Computed properties of MgSnCdZnO4 (Pmmm)

This crystal was built from Mg2CdZnO4 (P4/mmm; itself made from Mg3ZnO4 by substitution) by replacing 50% of the Mg by Sn in an ordered pattern.

The geometry is from PBEsol (our DFT code, 420 eV cutoff) under symmetry constraints. Values from PBE+U (VASP; U = 5 eV on Zn d) and the machine-learned potential MACE-MPA-0 follow a separate relaxation.

Computing times, on virtual CPUs of a shared Intel Xeon (Granite Rapids) server
Method | k-points | One run
PBEsol (our DFT code) | 9×9×9 | 71 s on 1 CPU
PBE+U (VASP) | 9×9×9 | not given
r2SCAN (VASP) | 9×9×9 | not given
HSE06 (our DFT code) | 5×5×5 | 2.4 min on 2 CPUs
MACE-MPA-0 | n/a | under 1 s on 1 CPU
One run is the wall time to compute the 8-atom cell from scratch, at fixed geometry with those k-points, plus any analysis of its bands, orbitals and charges, which differs between methods.

A machine-learned potential finds that this structure, once disturbed, distorts and gains at least 211 meV per atom. The density of states is a broadened average over interpolated bands, and can be 20% or more from the value at the Fermi level itself.

The crystal is orthorhombic (Pmmm). Its primitive cell in fractional coordinates:
a, b, c = 4.614, 4.623, 4.632 Å; α, β, γ = 90°, 90°, 90°
O 0 0.5 0
O 0.5 0.5 0.5
O 0.5 0 0
O 0 0 0.5
Sn 0.5 0 0.5
Mg 0 0.5 0.5
Zn 0 0 0
Cd 0.5 0.5 0

Property | PBEsol | PBE+U | MACE-MPA-0
Formation energy (eV/atom) | −1.340 | n/a | −1.414
Volume per atom (Å³) | 12.35 | 12.78 | 12.76
Bulk modulus (GPa) | 141 | n/a | 119
Density of states within 0.4 eV of E_F (states/eV per atom) | 0.12 | 0.12 | n/a
Shear modulus (GPa) | 53 | n/a | 35

It has no band gap in PBEsol.

At 0 K, PBEsol finds it unstable, with imaginary vibration at the zone centre (down to 155i cm⁻¹).